Magnetic moments of V6Ru16AsP6 (Fm-3m)

The starting structure is that of Mn6Ni16As7 (Fm-3m), with Mn replaced by V, the As on one of its sites replaced by P, and Ni replaced by Ru.

Method
VASP relaxed the atoms and the lattice in PBE, with PBE PAW potentials (P, V_pv, As, Ru_pv), a 520 eV cutoff, Gaussian smearing of 0.1 eV and 4×4×4 k-points along the computed cell's own vectors. The spins are collinear and spin–orbit coupling is left out, so no moment has an orbital part. An atom's moment is the part within a sphere round it, so the atoms' moments needn't add up to the cell's.

Computing times, on virtual CPUs of a shared Intel Xeon server
Method | k-points | Work | Runs | Total CPU time
PBE (VASP) | 4×4×4 | 1 cell of 29 atoms, relaxed | 5 | 5.4 h
A total includes any relaxation, mostly from another method's geometry, and further runs for band edges, spin states, other properties or references, whose cells and meshes can differ.

A machine-learned potential finds that the relaxed structure, once disturbed, distorts and gains about 50 meV per atom or more. The PBE formation energy is against the pure elements, each relaxed by the same method, and has no fitted corrections. In a test on known compounds, such values lay typically 0.05 eV per atom from measured enthalpies, and over 0.18 in one case of ten. It doesn't show whether the crystal is stable against other compounds.

Structure
The crystal is cubic, Fm-3m (No. 225), with a = 11.652 Å. These and the sites are of the conventional cell, and the computed one has 29 atoms.

Element | Site | Position | Spin moment in PBE (μB)
P | 24d | 0, 1/4, 1/4 | 0.00
V | 24e | 0, 0, 0.1990 | 0.00
As | 4b | 0, 0, 1/2 | 0.00
Ru | 32f | 0.1208, 0.1208, 0.3792 | 0.00
Ru | 32f | 0.1522, 0.1522, 0.1522 | 0.00

Results
Property | Method and value
Net spin moment of the 29-atom cell | PBE gives 0.00 μB
Formation energy | PBE gives −0.213 eV/atom
Volume | PBE gives 13.64 Å³ per atom

In PBE the state given has no atom with a moment of 0.1 μB or more, and no gap or one of under 0.1 eV. Its spins started with sizes of 2.5 μB on V. The crystal was first relaxed from a start with parallel spins, and two other patterns of signs were then tried at that geometry. Both ended with much the same moments as the first. An order that wasn't tried may lie lower. The relaxation kept the symmetry of the atoms and their starting spins. Any distortions of under 0.02 Å were then averaged out.